Relaxed structures: YVGe

In YVGe, one Y atom in 8 was replaced by Zr or Er. All runs used one cell of 24 atoms, in which the atoms and the lattice relaxed.

YVGe (P4/nmm), spin-polarized, relaxed in HSE06:
{"group": "P4/nmm", "origin": 2, "cell": {"a": 3.871, "c": 7.721}, "sites": [["Ge", "2c", 0.25, 0.25, 0.7777], ["V", "2a", 0.25, 0.75, 0], ["Y", "2c", 0.25, 0.25, 0.3462]]}

Zr substituting for Y in YVGe (P4/nmm), 1 in 8, spin-polarized, relaxed in PBEsol:
{"group": "I4mm", "cell": {"a": 7.682, "c": 15.063}, "sites": [["Ge", "2a", 0, 0, 0.3884], ["Ge", "2a", 0, 0, 0.8828], ["Ge", "4b", 0, 0.5, 0.3865], ["Ge", "8c", 0.2461, 0.2461, 0.1159], ["V", "8d", 0, 0.2463, 0], ["V", "8d", 0, 0.254, 0.5016], ["Y", "2a", 0, 0, 0.6728], ["Y", "4b", 0, 0.5, 0.1746], ["Y", "8c", 0.2472, 0.2472, 0.3238], ["Zr", "2a", 0, 0, 0.1682]]}

Zr substituting for Y in YVGe (P4/nmm), 1 in 8, spin-polarized, relaxed in r2SCAN (doubtful):
{"group": "I4mm", "cell": {"a": 7.734, "c": 15.319}, "sites": [["Ge", "2a", 0, 0, 0.3907], ["Ge", "2a", 0, 0, 0.8845], ["Ge", "4b", 0, 0.5, 0.3878], ["Ge", "8c", 0.2464, 0.2464, 0.1143], ["V", "8d", 0, 0.2466, 0], ["V", "8d", 0, 0.2541, 0.5014], ["Y", "2a", 0, 0, 0.6738], ["Y", "4b", 0, 0.5, 0.1742], ["Y", "8c", 0.2475, 0.2475, 0.3241], ["Zr", "2a", 0, 0, 0.1677]]}

Er substituting for Y in YVGe (P4/nmm), 1 in 8, spin-polarized, relaxed in PBEsol:
{"group": "I4mm", "cell": {"a": 7.723, "c": 15.166}, "sites": [["Er", "2a", 0, 0, 0.1712], ["Ge", "2a", 0, 0, 0.3862], ["Ge", "2a", 0, 0, 0.8863], ["Ge", "4b", 0, 0.5, 0.3867], ["Ge", "8c", 0.2498, 0.2498, 0.6138], ["V", "8d", 0, 0.2489, 0.5], ["V", "8d", 0, 0.2495, 0.0003], ["Y", "2a", 0, 0, 0.6739], ["Y", "4b", 0, 0.5, 0.1734], ["Y", "8c", 0.2499, 0.2499, 0.3265]]}
